Relaxed structures: GeSiCSn

Hydrostatic pressure was applied to GeSiCSn. The atoms and the lattice relaxed at each pressure.

GeSiCSn (Pmm2), at 20 GPa, relaxed in PBEsol (Quantum ESPRESSO):
{"group": "Pmm2", "cell": {"a": 2.997, "b": 3.952, "c": 5.148}, "sites": [["C", "1a", 0, 0, 0.0084], ["Ge", "1d", 0.5, 0.5, 0.4346], ["Si", "1c", 0.5, 0, 0.2095], ["Sn", "1b", 0, 0.5, 0.8475]]}
